Relaxed structures: HfZrTiSe6

Hydrostatic pressure was applied to HfZrTiSe6. The atoms and the lattice relaxed at each pressure.

HfZrTiSe6 (P312), relaxed in r2SCAN+D3(BJ) (our DFT code):
{"group": "P312", "cell": {"a": 6.407, "c": 6.137}, "sites": [["Hf", "1a", 0, 0, 0], ["Se", "6l", 0.0124, 0.343, 0.2517], ["Ti", "1c", "1/3", "2/3", 0], ["Zr", "1e", "2/3", "1/3", 0]]}

HfZrTiSe6 (P312), relaxed in vdW-DF-cx (VASP):
{"group": "P312", "cell": {"a": 6.327, "c": 6.043}, "sites": [["Hf", "1a", 0, 0, 0], ["Se", "6l", 0.0122, 0.3428, 0.2611], ["Ti", "1c", "1/3", "2/3", 0], ["Zr", "1e", "2/3", "1/3", 0]]}

HfZrTiSe6 (P312), relaxed in HSE06+D3(BJ) (our DFT code):
{"group": "P312", "cell": {"a": 6.307, "c": 5.913}, "sites": [["Hf", "1a", 0, 0, 0], ["Se", "6l", 0.0129, 0.3445, 0.2627], ["Ti", "1c", "1/3", "2/3", 0], ["Zr", "1e", "2/3", "1/3", 0]]}

HfZrTiSe6 (P312), at 0.5 GPa, relaxed in r2SCAN+D3(BJ) (our DFT code):
{"group": "P312", "cell": {"a": 6.391, "c": 6.074}, "sites": [["Hf", "1a", 0, 0, 0], ["Se", "6l", 0.0124, 0.343, 0.2546], ["Ti", "1c", "1/3", "2/3", 0], ["Zr", "1e", "2/3", "1/3", 0]]}

HfZrTiSe6 (P312), at 0.5 GPa, relaxed in rVV10 (our DFT code):
{"group": "P312", "cell": {"a": 6.46, "c": 6.089}, "sites": [["Hf", "1a", 0, 0, 0], ["Se", "6l", 0.012, 0.343, 0.2591], ["Ti", "1c", "1/3", "2/3", 0], ["Zr", "1e", "2/3", "1/3", 0]]}

HfZrTiSe6 (P312), at 0.5 GPa, relaxed in vdW-DF-cx (VASP):
{"group": "P312", "cell": {"a": 6.309, "c": 5.983}, "sites": [["Hf", "1a", 0, 0, 0], ["Se", "6l", 0.0122, 0.3428, 0.264], ["Ti", "1c", "1/3", "2/3", 0], ["Zr", "1e", "2/3", "1/3", 0]]}

HfZrTiSe6 (P312), at 0.5 GPa, relaxed in BEEF-vdW (VASP):
{"group": "P312", "cell": {"a": 6.438, "c": 6.387}, "sites": [["Hf", "1a", 0, 0, 0], ["Se", "6l", 0.012, 0.3426, 0.2456], ["Ti", "1c", "1/3", "2/3", 0], ["Zr", "1e", "2/3", "1/3", 0]]}

HfZrTiSe6 (P312), at 0.5 GPa, relaxed in HSE06+D3(BJ) (our DFT code):
{"group": "P312", "cell": {"a": 6.292, "c": 5.875}, "sites": [["Hf", "1a", 0, 0, 0], ["Se", "6l", 0.0129, 0.3445, 0.2646], ["Ti", "1c", "1/3", "2/3", 0], ["Zr", "1e", "2/3", "1/3", 0]]}

HfZrTiSe6 (P312), at 1 GPa, relaxed in r2SCAN+D3(BJ) (our DFT code):
{"group": "P312", "cell": {"a": 6.375, "c": 6.022}, "sites": [["Hf", "1a", 0, 0, 0], ["Se", "6l", 0.0124, 0.343, 0.257], ["Ti", "1c", "1/3", "2/3", 0], ["Zr", "1e", "2/3", "1/3", 0]]}

HfZrTiSe6 (P312), at 1 GPa, relaxed in rVV10 (our DFT code):
{"group": "P312", "cell": {"a": 6.443, "c": 6.041}, "sites": [["Hf", "1a", 0, 0, 0], ["Se", "6l", 0.012, 0.343, 0.2613], ["Ti", "1c", "1/3", "2/3", 0], ["Zr", "1e", "2/3", "1/3", 0]]}

HfZrTiSe6 (P312), at 1 GPa, relaxed in vdW-DF-cx (VASP):
{"group": "P312", "cell": {"a": 6.292, "c": 5.937}, "sites": [["Hf", "1a", 0, 0, 0], ["Se", "6l", 0.0121, 0.3428, 0.2664], ["Ti", "1c", "1/3", "2/3", 0], ["Zr", "1e", "2/3", "1/3", 0]]}

HfZrTiSe6 (P312), at 1 GPa, relaxed in BEEF-vdW (VASP):
{"group": "P312", "cell": {"a": 6.417, "c": 6.241}, "sites": [["Hf", "1a", 0, 0, 0], ["Se", "6l", 0.012, 0.3426, 0.2518], ["Ti", "1c", "1/3", "2/3", 0], ["Zr", "1e", "2/3", "1/3", 0]]}

HfZrTiSe6 (P312), at 1 GPa, relaxed in HSE06+D3(BJ) (our DFT code):
{"group": "P312", "cell": {"a": 6.277, "c": 5.839}, "sites": [["Hf", "1a", 0, 0, 0], ["Se", "6l", 0.0128, 0.3445, 0.2664], ["Ti", "1c", "1/3", "2/3", 0], ["Zr", "1e", "2/3", "1/3", 0]]}

HfZrTiSe6 (P312), at 1.5 GPa, relaxed in r2SCAN+D3(BJ) (our DFT code):
{"group": "P312", "cell": {"a": 6.36, "c": 5.975}, "sites": [["Hf", "1a", 0, 0, 0], ["Se", "6l", 0.0124, 0.343, 0.2592], ["Ti", "1c", "1/3", "2/3", 0], ["Zr", "1e", "2/3", "1/3", 0]]}

HfZrTiSe6 (P312), at 1.5 GPa, relaxed in rVV10 (our DFT code):
{"group": "P312", "cell": {"a": 6.426, "c": 6.002}, "sites": [["Hf", "1a", 0, 0, 0], ["Se", "6l", 0.012, 0.343, 0.2633], ["Ti", "1c", "1/3", "2/3", 0], ["Zr", "1e", "2/3", "1/3", 0]]}

HfZrTiSe6 (P312), at 1.5 GPa, relaxed in vdW-DF-cx (VASP):
{"group": "P312", "cell": {"a": 6.275, "c": 5.9}, "sites": [["Hf", "1a", 0, 0, 0], ["Se", "6l", 0.0121, 0.3428, 0.2684], ["Ti", "1c", "1/3", "2/3", 0], ["Zr", "1e", "2/3", "1/3", 0]]}

HfZrTiSe6 (P312), at 1.5 GPa, relaxed in BEEF-vdW (VASP):
{"group": "P312", "cell": {"a": 6.399, "c": 6.157}, "sites": [["Hf", "1a", 0, 0, 0], ["Se", "6l", 0.012, 0.3426, 0.2555], ["Ti", "1c", "1/3", "2/3", 0], ["Zr", "1e", "2/3", "1/3", 0]]}

HfZrTiSe6 (P312), at 1.5 GPa, relaxed in HSE06+D3(BJ) (our DFT code):
{"group": "P312", "cell": {"a": 6.262, "c": 5.81}, "sites": [["Hf", "1a", 0, 0, 0], ["Se", "6l", 0.0128, 0.3444, 0.268], ["Ti", "1c", "1/3", "2/3", 0], ["Zr", "1e", "2/3", "1/3", 0]]}

HfZrTiSe6 (P312), at 2 GPa, relaxed in r2SCAN+D3(BJ) (our DFT code):
{"group": "P312", "cell": {"a": 6.345, "c": 5.936}, "sites": [["Hf", "1a", 0, 0, 0], ["Se", "6l", 0.0124, 0.343, 0.261], ["Ti", "1c", "1/3", "2/3", 0], ["Zr", "1e", "2/3", "1/3", 0]]}

HfZrTiSe6 (P312), at 2 GPa, relaxed in rVV10 (our DFT code):
{"group": "P312", "cell": {"a": 6.409, "c": 5.965}, "sites": [["Hf", "1a", 0, 0, 0], ["Se", "6l", 0.012, 0.343, 0.2651], ["Ti", "1c", "1/3", "2/3", 0], ["Zr", "1e", "2/3", "1/3", 0]]}

HfZrTiSe6 (P312), at 2 GPa, relaxed in vdW-DF-cx (VASP):
{"group": "P312", "cell": {"a": 6.259, "c": 5.868}, "sites": [["Hf", "1a", 0, 0, 0], ["Se", "6l", 0.0121, 0.3428, 0.2701], ["Ti", "1c", "1/3", "2/3", 0], ["Zr", "1e", "2/3", "1/3", 0]]}

HfZrTiSe6 (P312), at 2 GPa, relaxed in BEEF-vdW (VASP):
{"group": "P312", "cell": {"a": 6.382, "c": 6.097}, "sites": [["Hf", "1a", 0, 0, 0], ["Se", "6l", 0.0119, 0.3426, 0.2583], ["Ti", "1c", "1/3", "2/3", 0], ["Zr", "1e", "2/3", "1/3", 0]]}

HfZrTiSe6 (P312), at 2 GPa, relaxed in HSE06+D3(BJ) (our DFT code):
{"group": "P312", "cell": {"a": 6.247, "c": 5.782}, "sites": [["Hf", "1a", 0, 0, 0], ["Se", "6l", 0.0128, 0.3444, 0.2695], ["Ti", "1c", "1/3", "2/3", 0], ["Zr", "1e", "2/3", "1/3", 0]]}
